Relaxed structures: Ca2Rh3CuSb4

One point defect at a time was put into Ca2Rh3CuSb4: Sb vacancy (site 1 of 3); Sb vacancy (site 2 of 3); H interstitial. The perfect cell has 30 atoms. Its lattice was held, and the atoms relaxed.

Ca2Rh3CuSb4 (P-4m2), relaxed in r2SCAN:
{"group": "P-4m2", "cell": {"a": 4.523, "c": 10.467}, "sites": [["Ca", "2g", 0, 0.5, 0.7575], ["Cu", "1b", 0.5, 0.5, 0], ["Rh", "1a", 0, 0, 0], ["Rh", "2g", 0, 0.5, 0.3765], ["Sb", "1c", 0.5, 0.5, 0.5], ["Sb", "1d", 0, 0, 0.5], ["Sb", "2g", 0, 0.5, 0.1295]]}

Ca2Rh3CuSb4 (P-4m2), relaxed in PBEsol:
{"group": "P-4m2", "cell": {"a": 4.487, "c": 10.429}, "sites": [["Ca", "2g", 0, 0.5, 0.7581], ["Cu", "1b", 0.5, 0.5, 0], ["Rh", "1a", 0, 0, 0], ["Rh", "2g", 0, 0.5, 0.3747], ["Sb", "1c", 0.5, 0.5, 0.5], ["Sb", "1d", 0, 0, 0.5], ["Sb", "2g", 0, 0.5, 0.1291]]}

A neutral Sb vacancy (site 1 of 3) in Ca2Rh3CuSb4 (P-4m2), 30-atom cell, relaxed in r2SCAN:
{"group": "C222", "cell": {"a": 6.397, "b": 19.19, "c": 10.467}, "sites": [["Ca", "4k", 0.25, 0.25, 0.7495], ["Ca", "8l", 0.247, 0.0821, 0.2442], ["Cu", "2b", 0, 0.5, 0], ["Cu", "4g", 0, 0.172, 0], ["Rh", "2a", 0, 0, 0], ["Rh", "4g", 0, 0.3288, 0], ["Rh", "4k", 0.25, 0.25, 0.3867], ["Rh", "8l", 0.247, 0.0806, 0.6273], ["Sb", "2d", 0, 0, 0.5], ["Sb", "4h", 0, 0.1641, 0.5], ["Sb", "4h", 0, 0.3423, 0.5], ["Sb", "4k", 0.25, 0.25, 0.1396], ["Sb", "8l", 0.2486, 0.4143, 0.873]]}

A neutral Sb vacancy (site 1 of 3) in Ca2Rh3CuSb4 (P-4m2), 30-atom cell, relaxed in PBEsol:
{"group": "C222", "cell": {"a": 6.346, "b": 19.038, "c": 10.429}, "sites": [["Ca", "4k", 0.25, 0.25, 0.752], ["Ca", "8l", 0.2464, 0.0825, 0.2446], ["Cu", "2b", 0, 0.5, 0], ["Cu", "4g", 0, 0.1692, 0], ["Rh", "2a", 0, 0, 0], ["Rh", "4g", 0, 0.3313, 0], ["Rh", "4k", 0.25, 0.25, 0.3826], ["Rh", "8l", 0.2454, 0.4209, 0.6246], ["Sb", "2d", 0, 0, 0.5], ["Sb", "4h", 0, 0.1639, 0.5], ["Sb", "4h", 0, 0.3398, 0.5], ["Sb", "4k", 0.25, 0.25, 0.1357], ["Sb", "8l", 0.2497, 0.4153, 0.8702]]}

A neutral Sb vacancy (site 2 of 3) in Ca2Rh3CuSb4 (P-4m2), 30-atom cell, relaxed in r2SCAN:
{"group": "C222", "cell": {"a": 6.397, "b": 19.19, "c": 10.467}, "sites": [["Ca", "4k", 0.25, 0.25, 0.7491], ["Ca", "8l", 0.2448, 0.4173, 0.2455], ["Cu", "2b", 0, 0.5, 0], ["Cu", "4g", 0, 0.1709, 0], ["Rh", "2a", 0, 0, 0], ["Rh", "4g", 0, 0.3301, 0], ["Rh", "4k", 0.25, 0.25, 0.3857], ["Rh", "8l", 0.249, 0.08, 0.6258], ["Sb", "2c", 0, 0.5, 0.5], ["Sb", "4h", 0, 0.1589, 0.5], ["Sb", "4h", 0, 0.336, 0.5], ["Sb", "4k", 0.25, 0.25, 0.1383], ["Sb", "8l", 0.2494, 0.0851, 0.8713]]}

A neutral Sb vacancy (site 2 of 3) in Ca2Rh3CuSb4 (P-4m2), 30-atom cell, relaxed in PBEsol:
{"group": "C222", "cell": {"a": 6.346, "b": 19.038, "c": 10.429}, "sites": [["Ca", "4k", 0.25, 0.25, 0.7488], ["Ca", "8l", 0.2453, 0.4177, 0.2446], ["Cu", "2b", 0, 0.5, 0], ["Cu", "4g", 0, 0.1713, 0], ["Rh", "2a", 0, 0, 0], ["Rh", "4g", 0, 0.3293, 0], ["Rh", "4k", 0.25, 0.25, 0.3854], ["Rh", "8l", 0.2459, 0.0788, 0.6267], ["Sb", "2c", 0, 0.5, 0.5], ["Sb", "4h", 0, 0.1591, 0.5], ["Sb", "4h", 0, 0.3368, 0.5], ["Sb", "4k", 0.25, 0.25, 0.1392], ["Sb", "8l", 0.2499, 0.0855, 0.8718]]}

A neutral H interstitial in Ca2Rh3CuSb4 (P-4m2), 30-atom cell, relaxed in r2SCAN:
31
Lattice="4.5232 4.5232 0 -9.0463 4.5232 0 0 0 10.467" pbc="T T T"
Rh -4.554 4.356 0.029
Cu -2.215 6.981 0.019
Rh -4.464 8.838 0.017
Sb 2.249 4.745 1.175
Sb -6.778 4.65 1.412
Sb -2.302 4.672 1.368
Ca -4.518 2.294 2.54
Ca -0.044 2.305 2.475
Ca -4.517 6.832 2.538
H 2.224 2.961 2.933
Rh 2.238 4.323 3.782
Rh -2.28 4.495 3.943
Rh -6.739 4.567 4.019
Sb -2.278 2.154 5.139
Sb -0.005 4.429 5.205
Sb -2.238 6.769 5.225
Sb -4.544 9.002 5.174
Sb -4.488 4.49 5.31
Sb -6.776 6.752 5.444
Rh -0.068 2.178 6.543
Rh 0.021 6.69 6.506
Rh -4.457 6.79 6.579
Ca -2.24 4.439 7.881
Ca -6.778 4.432 7.957
Ca 2.262 4.475 7.985
Sb 0.013 2.114 9.14
Sb -4.5 6.613 9.149
Sb 0.004 6.67 9.095
Cu 2.28 2.425 10.438
Cu -2.272 2.567 10.384
Rh -0.086 4.38 10.453

A neutral H interstitial in Ca2Rh3CuSb4 (P-4m2), 30-atom cell, relaxed in PBEsol:
31
Lattice="4.4873 4.4873 0 -8.9746 4.4873 0 0 0 10.4287" pbc="T T T"
Rh -4.518 4.301 0.035
Cu -2.205 6.953 0.017
Rh -4.432 8.755 0.022
Sb 2.234 4.738 1.171
Sb -6.727 4.651 1.399
Sb -2.276 4.667 1.352
Ca -4.484 2.293 2.525
Ca -0.045 2.299 2.466
Ca -4.473 6.787 2.524
H 2.215 2.931 2.889
Rh 2.221 4.306 3.748
Rh -2.26 4.465 3.906
Rh -6.687 4.51 3.978
Sb -2.259 2.141 5.12
Sb -0.003 4.394 5.19
Sb -2.219 6.708 5.22
Sb -4.509 8.923 5.16
Sb -4.454 4.449 5.288
Sb -6.726 6.689 5.398
Rh -0.067 2.155 6.541
Rh 0.027 6.635 6.511
Rh -4.431 6.725 6.577
Ca -6.724 4.387 7.931
Ca -2.225 4.397 7.858
Ca 2.241 4.421 7.953
Sb 0.009 2.073 9.113
Sb -4.468 6.542 9.127
Sb 0.003 6.593 9.078
Cu -2.255 2.566 10.347
Cu 2.254 2.433 10.412
Rh -0.07 4.319 10.418
